CuZnS2 (P-6m2)

The starting structure is that of CuS (P6_3/mmc), with 1/2 of the Cu replaced by Zn in one ordered arrangement.

Structure relaxed by PBE+D3(BJ) in the program VASP. Also run on that structure: the hybrid HSE06 (VASP) and r2SCAN+D3(BJ) (VASP).

Computing times, on virtual CPUs of a shared server
Method | k-points | One run
PBE+D3(BJ) (VASP) | 9×9×2 | 4.7 min on 8 CPUs
r2SCAN+D3(BJ) (VASP) | 9×9×2 | 49 min on 16 CPUs
HSE06 (VASP) | 5×5×1 | 11 min on 16 CPUs
One run is the wall time to compute the 12-atom cell from scratch, at fixed geometry with those k-points, plus any analysis of its bands, orbitals and charges, which differs between methods.

A machine-learned potential finds that this structure, once disturbed, distorts and gains at least 132 meV per atom. The density of states is a broadened average over interpolated bands, and can be 20% or more from the value at the Fermi level itself. The formation energy's elemental references include the S8 molecule. The spins were started parallel, and another order may lie lower. A review of the runs doubts the spin moment per atom from HSE06 (VASP), as a missing or small moment may come from starting with too little spin, or none.

data_CuZnS2
_symmetry_space_group_name_H-M 'P-6m2'
_symmetry_Int_Tables_number 187
_cell_length_a 3.821
_cell_length_b 3.821
_cell_length_c 17.654
_cell_angle_alpha 90
_cell_angle_beta 90
_cell_angle_gamma 120
loop_
_atom_site_label
_atom_site_fract_x
_atom_site_fract_y
_atom_site_fract_z
S1 0.6667 0.3333 0.1772
S2 0.6667 0.3333 0.3348
S3 0.3333 0.6667 0.5
S4 0 0 0
Cu1 0.3333 0.6667 0.3551
Cu2 0.3333 0.6667 0
Zn1 0 0 0.1402
Zn2 0 0 0.5

Property | PBE+D3(BJ) | HSE06 | r2SCAN+D3(BJ)
Formation energy (eV/atom) | −0.312 | n/a | n/a
Spin moment per atom (μB) | 0.11 | 0.00 | 0.18
Volume per atom (Å³) | 18.60 | n/a | n/a
Density of states within 0.4 eV of E_F (states/eV per atom) | 0.47 | n/a | 0.30

It has no band gap in PBE+D3(BJ), and the states at the Fermi level are mainly S p and Cu d. In Quantum ESPRESSO, PBE+D3(BJ) converged to another spin state.